Orthorhombic CoCu from first principles

CoCu was modelled from CoFe (Cmme; itself made from Fe by substitution) by replacing Fe by Cu.

VASP relaxed the cell in PBE, with PBE PAW potentials (Co, Cu), a 500 eV cutoff, Gaussian smearing of 0.1 eV. That geometry also served for LAK (VASP). A copy was also relaxed with the machine-learned potential PET-OMat-S.

Computing times, on virtual CPUs of a shared server
Method | k-points | One run
PBE (VASP) | 15×15×5 | 3.3 min on 4 CPUs
LAK (VASP) | 15×15×5 | 16 min on 6 CPUs
PET-OMat-S | n/a | under 1 s on 1 CPU
One run is the wall time to compute the 4-atom cell from scratch, at fixed geometry with those k-points, plus any analysis of its bands, orbitals and charges, which differs between methods.

A machine-learned potential finds that this structure, once disturbed, distorts and gains at least 56 meV per atom. The density of states is a broadened average over interpolated bands, and can be 20% or more from the value at the Fermi level itself. The Fermi velocity is from interpolated bands, which at times puts it 10 to 20% too low. Bulk CoCu was computed with parallel spins. At its relaxed geometry under PBE, one antiparallel start ends about 290 meV per magnetic atom higher, and no other order was tried.

{"space_group": "Cmme (No. 67)", "abc_angstrom": [2.653, 4.146, 8.404], "angles": [90, 90, 90], "sites": [["Cu", "4g", 0, 0.25, 0.6275], ["Co", "4g", 0, 0.25, 0.1179]]}

Property | PBE | PET-OMat-S | LAK
Formation energy (eV/atom) | 0.117 | 0.118 | n/a
Spin moment per atom (μB) | 0.86 | n/a | 0.94
Volume per atom (Å³) | 11.56 | 11.44 | n/a
Density of states at E_F (states/eV per atom) | 0.85 | n/a | 0.61
Mean Fermi velocity (10⁵ m/s) | 3.6 | n/a | 4.8

It has no band gap in PBE, and the states at the Fermi level are mainly Co d.

At 0 K, PET-OMat-S finds it unstable, with imaginary vibration at the zone centre (down to 97i cm⁻¹). In PBE it is unstable against its elements.